Relaxed structures: Ti6MoCu

The Cu and Mo atoms of Ti6MoCu were arranged in different patterns on the sites that they share. All patterns used one cell of 16 atoms with 4 of these sites, and the atoms and the lattice relaxed.

Ti6MoCu (started in I4/mmm), relaxed in r2SCAN+SOC:
{"group": "Fmmm", "cell": {"a": 6.112, "b": 6.112, "c": 13.76}, "sites": [["Cu", "4b", 0, 0, 0.5], ["Mo", "4a", 0, 0, 0], ["Ti", "8i", 0, 0, 0.2448], ["Ti", "16j", 0.25, 0.25, 0.1143]]}

Ti6MoCu (Cmmm), relaxed in r2SCAN:
{"group": "Cmmm", "cell": {"a": 6.067, "b": 13.507, "c": 3.146}, "sites": [["Cu", "2a", 0, 0, 0], ["Mo", "2b", 0, 0.5, 0], ["Ti", "4i", 0, 0.2529, 0], ["Ti", "8q", 0.2456, 0.3859, 0.5]]}

Ti6MoCu (Cmmm), relaxed in PBEsol (doubtful: it relaxed to a cell whose proportions differ from the given one's by over 8%):
{"group": "Cmmm", "cell": {"a": 6.008, "b": 13.317, "c": 3.12}, "sites": [["Cu", "2a", 0, 0, 0], ["Mo", "2b", 0, 0.5, 0], ["Ti", "4i", 0, 0.2524, 0], ["Ti", "8q", 0.246, 0.3847, 0.5]]}

Ti6MoCu (Cmmm), relaxed in r2SCAN+SOC:
{"group": "Cmmm", "cell": {"a": 6.068, "b": 13.503, "c": 3.146}, "sites": [["Cu", "2a", 0, 0, 0], ["Mo", "2b", 0, 0.5, 0], ["Ti", "4i", 0, 0.2531, 0], ["Ti", "8q", 0.2456, 0.3859, 0.5]]}

Ti6MoCu (Pmmm), relaxed in r2SCAN+SOC:
{"group": "Pmmm", "cell": {"a": 3.141, "b": 6.066, "c": 6.754}, "sites": [["Cu", "1a", 0, 0, 0], ["Mo", "1e", 0, 0.5, 0], ["Ti", "1c", 0, 0, 0.5], ["Ti", "1g", 0, 0.5, 0.5], ["Ti", "4v", 0.5, 0.2535, 0.2282]]}
